Relaxed structures: KNbO3

Shear strain was applied to KNbO3 between [110] and [001]. The strain is the decrease of the right angle between them, in hundredths of a radian. Only the atoms relaxed in the strained cells.

KNbO3 (P4mm), relaxed in vdW-DF2 (VASP):
{"group": "P4mm", "cell": {"a": 4.049, "c": 4.234}, "sites": [["K", "1a", 0, 0, 0.995], ["Nb", "1b", 0.5, 0.5, 0.479], ["O", "1b", 0.5, 0.5, 0.0378], ["O", "2c", 0, 0.5, 0.5265]]}

KNbO3 (P4mm), +1.8% shear strain between [110] and [001], relaxed in HSE06 (VASP):
{"group": "Cm", "cell": {"a": 5.595, "b": 5.594, "c": 4.131, "beta": 91.03}, "sites": [["K", "2a", 0.0042, 0, 0.9973], ["Nb", "2a", 0.0121, 0.5, 0.4788], ["O", "2a", 0.4976, 0, 0.0367], ["O", "4b", 0.243, 0.2496, 0.526]]}

KNbO3 (P4mm), +1.8% shear strain between [110] and [001], relaxed in r2SCAN (VASP):
{"group": "Cm", "cell": {"a": 5.624, "b": 5.624, "c": 4.102, "beta": 91.03}, "sites": [["K", "2a", 0.0044, 0, 0], ["Nb", "2a", 0.0124, 0.5, 0.483], ["O", "2a", 0.4968, 0, 0.0311], ["O", "4b", 0.2432, 0.2493, 0.5254]]}

KNbO3 (P4mm), +1.8% shear strain between [110] and [001], relaxed in vdW-DF2 (VASP):
{"group": "Cm", "cell": {"a": 5.727, "b": 5.727, "c": 4.233, "beta": 91.03}, "sites": [["K", "2a", 0.0049, 0, 0.9953], ["Nb", "2a", 0.0121, 0.5, 0.4792], ["O", "2a", 0.4972, 0, 0.0369], ["O", "4b", 0.2429, 0.2495, 0.5267]]}

KNbO3 (P4mm), +3.6% shear strain between [110] and [001], relaxed in HSE06 (VASP):
{"group": "Cm", "cell": {"a": 5.595, "b": 5.594, "c": 4.131, "beta": 92.06}, "sites": [["K", "2a", 0.4953, 0.5, 0.003], ["Nb", "2a", 0.487, 0, 0.5213], ["O", "2a", 0.0034, 0.5, 0.9636], ["O", "4b", 0.2571, 0.2507, 0.4736]]}

KNbO3 (P4mm), +3.6% shear strain between [110] and [001], relaxed in PBEsol (Quantum ESPRESSO):
{"group": "Cm", "cell": {"a": 5.614, "b": 5.614, "c": 4.06, "beta": 92.06}, "sites": [["K", "2a", 0.4952, 0.5, 0.9989], ["Nb", "2a", 0.4882, 0, 0.5133], ["O", "2a", 0.0043, 0.5, 0.9734], ["O", "4b", 0.2562, 0.2512, 0.4747]]}

KNbO3 (P4mm), +3.6% shear strain between [110] and [001], relaxed in r2SCAN (VASP):
{"group": "Cm", "cell": {"a": 5.625, "b": 5.624, "c": 4.103, "beta": 92.06}, "sites": [["K", "2a", 0.4952, 0.5, 0.0002], ["Nb", "2a", 0.487, 0, 0.5173], ["O", "2a", 0.0041, 0.5, 0.9692], ["O", "4b", 0.2569, 0.2509, 0.4742]]}

KNbO3 (P4mm), +3.6% shear strain between [110] and [001], relaxed in vdW-DF2 (VASP):
{"group": "Cm", "cell": {"a": 5.728, "b": 5.727, "c": 4.233, "beta": 92.06}, "sites": [["K", "2a", 0.4945, 0.5, 0.005], ["Nb", "2a", 0.487, 0, 0.521], ["O", "2a", 0.0039, 0.5, 0.9634], ["O", "4b", 0.2573, 0.2508, 0.4729]]}

KNbO3 (P4mm), +3.6% shear strain between [110] and [001], relaxed in LDA (SIESTA):
{"group": "Cm", "cell": {"a": 5.591, "b": 5.59, "c": 3.984, "beta": 92.06}, "sites": [["K", "2a", 0.4964, 0.5, 0.9941], ["Nb", "2a", 0.4919, 0, 0.5035], ["O", "2a", 0.0039, 0.5, 0.9811], ["O", "4b", 0.2539, 0.2514, 0.4782]]}

KNbO3 (P4mm), +5.4% shear strain between [110] and [001], relaxed in HSE06 (VASP):
{"group": "Cm", "cell": {"a": 5.597, "b": 5.594, "c": 4.132, "beta": 93.09}, "sites": [["K", "2a", 0.4948, 0.5, 0.0031], ["Nb", "2a", 0.4863, 0, 0.5216], ["O", "2a", 0.0045, 0.5, 0.9639], ["O", "4b", 0.2572, 0.2509, 0.4732]]}

KNbO3 (P4mm), +5.4% shear strain between [110] and [001], relaxed in PBEsol (Quantum ESPRESSO):
{"group": "Cm", "cell": {"a": 5.616, "b": 5.614, "c": 4.061, "beta": 93.09}, "sites": [["K", "2a", 0.4946, 0.5, 0.9992], ["Nb", "2a", 0.4875, 0, 0.5136], ["O", "2a", 0.0051, 0.5, 0.9735], ["O", "4b", 0.2563, 0.2515, 0.4743]]}

KNbO3 (P4mm), +5.4% shear strain between [110] and [001], relaxed in r2SCAN (VASP):
{"group": "Cm", "cell": {"a": 5.626, "b": 5.624, "c": 4.104, "beta": 93.09}, "sites": [["K", "2a", 0.4946, 0.5, 0.0005], ["Nb", "2a", 0.4862, 0, 0.5177], ["O", "2a", 0.005, 0.5, 0.9695], ["O", "4b", 0.2571, 0.2512, 0.4737]]}

KNbO3 (P4mm), +5.4% shear strain between [110] and [001], relaxed in vdW-DF2 (VASP):
{"group": "Cm", "cell": {"a": 5.729, "b": 5.727, "c": 4.234, "beta": 93.09}, "sites": [["K", "2a", 0.4939, 0.5, 0.0052], ["Nb", "2a", 0.4862, 0, 0.5213], ["O", "2a", 0.005, 0.5, 0.9637], ["O", "4b", 0.2575, 0.251, 0.4725]]}

KNbO3 (P4mm), +5.4% shear strain between [110] and [001], relaxed in LDA (SIESTA):
{"group": "Cm", "cell": {"a": 5.592, "b": 5.59, "c": 3.985, "beta": 93.09}, "sites": [["K", "2a", 0.496, 0.5, 0.9943], ["Nb", "2a", 0.4914, 0, 0.5033], ["O", "2a", 0.0043, 0.5, 0.9813], ["O", "4b", 0.2542, 0.2516, 0.4781]]}
